Tetragonal TaNb2PO10 from first principles

This crystal was derived from TaNb2VO10 (P-4; itself made from NbVO5 by substitution) by replacing V by P.

How was it computed?
Structure relaxed by PBEsol in the program VASP. Relaxed separately: the machine-learned potential PET-OMat-S+D3(BJ).

Computing times, on virtual CPUs of a shared server
Method | k-points | One run
PBEsol (VASP) | 4×4×6 | 3.6 min on 1 CPU
PET-OMat-S+D3(BJ) | n/a | under 1 s on 1 CPU
One run is the wall time to compute the 14-atom cell from scratch, at fixed geometry with those k-points, plus any analysis of its bands, orbitals and charges, which differs between methods.

A machine-learned potential finds that this structure, once disturbed, distorts and gains at least 22 meV per atom. The formation energy's elemental references include orthorhombic P.

Where are the atoms?
data_TaNb2PO10
_symmetry_space_group_name_H-M 'P-4'
_symmetry_Int_Tables_number 81
_cell_length_a 6.599
_cell_length_b 6.599
_cell_length_c 4.052
_cell_angle_alpha 90
_cell_angle_beta 90
_cell_angle_gamma 90
loop_
_atom_site_label
_atom_site_fract_x
_atom_site_fract_y
_atom_site_fract_z
O1 0.541 0.3051 0.2907
O2 0 0.5 0.2399
O3 0.2145 0.0646 0.2346
P1 0.5 0.5 0.5
Nb1 0.5 0 0.2
Ta1 0 0 0.5

Ta has 4 O at 1.83 Å; Nb has 6 O at 1.78 to 2.27 Å; P has 4 O at 1.56 Å.

What does the calculation predict?
Property | Method and value
Band gap (eV) | PBEsol gives 2.86
Formation energy (eV/atom) | PBEsol gives −2.602
Volume per atom (Å³) | PBEsol gives 12.60, PET-OMat-S+D3(BJ) gives 12.95
Bulk modulus (GPa) | PET-OMat-S+D3(BJ) gives 49

In PBEsol the gap is direct; the valence edge is mainly O p; the conduction edge is mainly Nb d and Ta d.

What is known of its stability?
At 0 K, PET-OMat-S+D3(BJ) finds it unstable, with imaginary vibration in a supercell of 28 atoms (down to 56i cm⁻¹).